Relaxed structures: Sc5InN6

In Sc5InN6, one N atom in 12 (site 3 of 4) was replaced by C, O or Ge. All runs used one cell of 24 atoms, in which the atoms and the lattice relaxed.

C substituting for N (site 3 of 4) in Sc5InN6 (Cmmm), 1 in 12, spin-polarized, relaxed in PBE (VASP):
{"group": "C2/m", "cell": {"a": 9.127, "b": 9.088, "c": 7.258, "beta": 108.31}, "sites": [["C", "2a", 0, 0, 0], ["In", "4g", 0, 0.2466, 0], ["N", "2b", 0, 0.5, 0], ["N", "4e", 0.25, 0.25, 0], ["N", "4i", 0.1665, 0.5, 0.669], ["N", "4i", 0.1678, 0, 0.669], ["N", "8j", 0.0871, 0.2518, 0.3481], ["Sc", "4i", 0.0837, 0.5, 0.3354], ["Sc", "4i", 0.0844, 0, 0.3367], ["Sc", "4i", 0.2477, 0.5, 0.9996], ["Sc", "8j", 0.1662, 0.2502, 0.6651]]}

O substituting for N (site 3 of 4) in Sc5InN6 (Cmmm), 1 in 12, relaxed in PBE (VASP):
{"group": "C2/m", "cell": {"a": 9.095, "b": 9.127, "c": 7.172, "beta": 108.47}, "sites": [["In", "4g", 0, 0.2555, 0], ["N", "2b", 0, 0.5, 0], ["N", "4e", 0.25, 0.25, 0], ["N", "4i", 0.1666, 0, 0.6679], ["N", "4i", 0.1675, 0.5, 0.6688], ["N", "8j", 0.0847, 0.248, 0.3395], ["O", "2a", 0, 0, 0], ["Sc", "4i", 0.0839, 0.5, 0.3377], ["Sc", "4i", 0.0859, 0, 0.3418], ["Sc", "4i", 0.2449, 0.5, 0.0002], ["Sc", "8j", 0.1665, 0.2502, 0.6657]]}

Ge substituting for N (site 3 of 4) in Sc5InN6 (Cmmm), 1 in 12, spin-polarized, relaxed in PBE (VASP):
{"group": "C2/m", "cell": {"a": 9.337, "b": 9.233, "c": 7.383, "beta": 108.13}, "sites": [["Ge", "2a", 0, 0, 0], ["In", "4g", 0, 0.2649, 0], ["N", "2b", 0, 0.5, 0], ["N", "4e", 0.25, 0.25, 0], ["N", "4i", 0.1614, 0.5, 0.6653], ["N", "4i", 0.1712, 0, 0.6676], ["N", "8j", 0.0884, 0.2534, 0.352], ["Sc", "4i", 0.0847, 0.5, 0.347], ["Sc", "4i", 0.0947, 0, 0.3631], ["Sc", "4i", 0.2304, 0.5, 0.9987], ["Sc", "8j", 0.1657, 0.251, 0.6647]]}
